Relaxed structures: Mn3Sn

In Mn3Sn, the spins of the Mn atoms were started parallel, alternating in sign from one plane of Mn to the next, or absent. The atoms, the lattice and the sizes of the moments relaxed in each state.

Mn3Sn (P63/mmc), spins ferromagnetic, relaxed in PBEsol (Quantum ESPRESSO):
{"group": "P6_3/mmc", "cell": {"a": 5.368, "c": 4.246}, "sites": [["Mn", "6h", 0.1509, 0.3018, 0.25], ["Sn", "2d", "1/3", "2/3", 0.75]]}

Mn3Sn (P63/mmc), spins ferromagnetic, relaxed in AM05 (VASP):
{"group": "P6_3/mmc", "cell": {"a": 5.358, "c": 4.237}, "sites": [["Mn", "6h", 0.1507, 0.3014, 0.25], ["Sn", "2d", "1/3", "2/3", 0.75]]}

Mn3Sn (P63/mmc), spins ferromagnetic, relaxed in LAK (VASP) (doubtful):
{"group": "P6_3/mmc", "cell": {"a": 5.945, "c": 4.705}, "sites": [["Mn", "6h", 0.1625, 0.325, 0.25], ["Sn", "2d", "1/3", "2/3", 0.75]]}

Mn3Sn (P63/mmc), spins alternating (0001) planes, relaxed in PBEsol (Quantum ESPRESSO):
{"group": "P6_3/mmc", "cell": {"a": 5.362, "c": 4.275}, "sites": [["Mn", "6h", 0.1535, 0.307, 0.25], ["Sn", "2d", "1/3", "2/3", 0.75]]}

Mn3Sn (P63/mmc), spins alternating (0001) planes, relaxed in AM05 (VASP):
{"group": "P6_3/mmc", "cell": {"a": 5.352, "c": 4.263}, "sites": [["Mn", "6h", 0.1533, 0.3067, 0.25], ["Sn", "2d", "1/3", "2/3", 0.75]]}

Mn3Sn (P63/mmc), spins alternating (0001) planes, relaxed in LAK (VASP):
{"group": "P6_3/mmc", "cell": {"a": 5.915, "c": 4.821}, "sites": [["Mn", "6h", 0.1617, 0.3235, 0.25], ["Sn", "2d", "1/3", "2/3", 0.75]]}

Mn3Sn (P63/mmc), no spin, relaxed in PBEsol (Quantum ESPRESSO):
{"group": "P6_3/mmc", "cell": {"a": 5.385, "c": 4.103}, "sites": [["Mn", "6h", 0.1472, 0.2945, 0.25], ["Sn", "2d", "1/3", "2/3", 0.75]]}

Mn3Sn (P63/mmc), no spin, relaxed in AM05 (VASP):
{"group": "P6_3/mmc", "cell": {"a": 5.373, "c": 4.103}, "sites": [["Mn", "6h", 0.1472, 0.2943, 0.25], ["Sn", "2d", "1/3", "2/3", 0.75]]}

Mn3Sn (P63/mmc), no spin, relaxed in LAK (VASP):
{"group": "P6_3/mmc", "cell": {"a": 5.495, "c": 4.167}, "sites": [["Mn", "6h", 0.1465, 0.2929, 0.25], ["Sn", "2d", "1/3", "2/3", 0.75]]}
